Relaxed structures: Nb4CoSi

Films of Nb4CoSi with (101) faces were cut to different thicknesses. Each has the bulk's composition, and bare surfaces. Indices refer to the conventional cell of the ordered crystal (P4/mcc). The in-plane lattice was held at the bulk's, and all atoms relaxed.

Nb4CoSi (P4/mcc), relaxed in PBEsol (VASP):
{"group": "P4/mcc", "cell": {"a": 6.131, "c": 4.965}, "sites": [["Co", "2a", 0, 0, 0.25], ["Nb", "8m", 0.1519, 0.3334, 0], ["Si", "2c", 0.5, 0.5, 0.25]]}

The (101) surface of Nb4CoSi (P4/mcc), 3.9 Å film, relaxed in PBEsol (VASP):
12
Lattice="6.1309 0 0 0 7.8891 0 0 0 15.6862" pbc="T T F"
Si 3.052 3.163 6.538
Nb 1.075 4.871 6.702
Nb 4.013 0.703 6.786
Co 6.121 7.197 6.982
Nb 4.002 5.475 7.343
Nb 1.01 1.702 7.522
Nb 5.121 3.061 8.164
Nb 2.129 7.178 8.343
Co 0.01 5.456 8.704
Nb 2.118 4.061 8.9
Nb 5.056 7.782 8.984
Si 3.079 1.601 9.148

The (101) surface of Nb4CoSi (P4/mcc), 5.8 Å film, relaxed in PBEsol (VASP):
18
Lattice="6.1309 0 0 0 7.8891 0 0 0 17.6155" pbc="T T F"
Nb 4.105 0.647 6.691
Si 3.031 3.152 6.74
Nb 1.016 4.946 6.744
Co 6.019 7.132 6.956
Nb 4.017 5.57 7.325
Nb 0.954 1.536 7.368
Nb 5.189 3.166 8.379
Nb 2.11 7.097 8.446
Si 3.126 1.601 8.808
Co 0.013 5.545 8.808
Nb 5.189 0.036 9.237
Nb 2.11 3.994 9.17
Nb 0.954 1.665 10.248
Nb 4.017 5.521 10.29
Co 6.019 3.958 10.66
Si 3.031 0.05 10.876
Nb 4.105 2.554 10.925
Nb 1.016 6.144 10.872

The (101) surface of Nb4CoSi (P4/mcc), 7.7 Å film, relaxed in PBEsol (VASP):
24
Lattice="6.1309 0 0 0 7.8891 0 0 0 19.5449" pbc="T T F"
Nb 4.016 0.593 6.684
Si 3.101 3.16 6.744
Nb 1.062 4.914 6.764
Co 6.028 7.129 6.906
Nb 0.974 1.563 7.258
Nb 4.088 5.559 7.361
Nb 5.229 3.115 8.447
Nb 2.056 7.137 8.444
Si 3.067 1.651 8.81
Co 6.122 5.524 8.807
Nb 5.157 0.021 9.132
Nb 2.072 4.056 9.16
Nb 0.974 1.618 10.413
Nb 4.059 5.471 10.385
Co 0.008 4.004 10.738
Si 3.063 7.877 10.735
Nb 4.075 2.391 11.101
Nb 0.902 6.413 11.098
Nb 2.043 3.969 12.184
Nb 5.157 0.076 12.287
Co 0.103 2.398 12.639
Nb 5.069 4.614 12.78
Si 3.03 6.368 12.801
Nb 2.115 1.046 12.861
